Computed properties of VMo2AlC2 (P63/mmc)

This crystal was built from TiMo2AlC2 (P63/mmc) by replacing Ti by V.

Structure relaxed by r2SCAN in our DFT code. Relaxed separately: PBEsol (our DFT code).

Computing times, on virtual CPUs of a shared AMD EPYC server
Method | k-points | One run
r2SCAN (our DFT code) | 13×13×2 | 54 s on 1 CPU
PBEsol (our DFT code) | 13×13×2 | 24 s on 1 CPU
LAK (VASP) | 13×13×2 | not given
r2SCAN-L (VASP) | 13×13×2 | not given
HSE06 (our DFT code) | 12×12×2 | 36 s on 6 CPUs
One run is the wall time to compute the 12-atom cell from scratch, at fixed geometry with those k-points, plus any analysis of its bands, orbitals and charges, which differs between methods.

The formation energy's elemental references include diamond-cubic C. The resistivity is only the part that phonons cause in a perfect, ordered crystal, by the Boltzmann equation with harmonic phonons and no thermal expansion. In tests, half of 74 compounds measured 1.1 to 2 times r2SCAN's value, or 1.2 to 2.1 times PBEsol's, in part from their defects. A quarter measured more, carbides often several times as much, and a few about a third less than was computed. The mean over directions is the inverse of the mean conductivity, and is near a polycrystal's value.

Property | Method and value
Formation energy (eV/atom) | r2SCAN gives −0.355, PBEsol gives −0.348
Volume per atom (Å³) | r2SCAN gives 11.75, PBEsol gives 11.57
Resistivity from phonons at 300 K (mean over directions), in μΩ cm | r2SCAN gives 32.4, PBEsol gives 28.3
Bulk modulus (GPa) | PBEsol gives 241

It has no band gap in r2SCAN, and the states at the Fermi level are mainly Mo d and V d. It has none in HSE06 either.

At 0 K, r2SCAN finds no imaginary vibration in a supercell of 600 atoms, though the machine-learned potential SevenNet-0 finds it unstable, with imaginary vibration in a supercell of 48 atoms (down to 51i cm⁻¹).

data_VMo2AlC2
_symmetry_space_group_name_H-M 'P63/mmc'
_symmetry_Int_Tables_number 194
_cell_length_a 2.962
_cell_length_b 2.962
_cell_length_c 18.555
_cell_angle_alpha 90
_cell_angle_beta 90
_cell_angle_gamma 120
loop_
_atom_site_label
_atom_site_fract_x
_atom_site_fract_y
_atom_site_fract_z
C1 0.6667 0.3333 0.0651
Al1 0 0 0.25
V1 0 0 0
Mo1 0.3333 0.6667 0.1304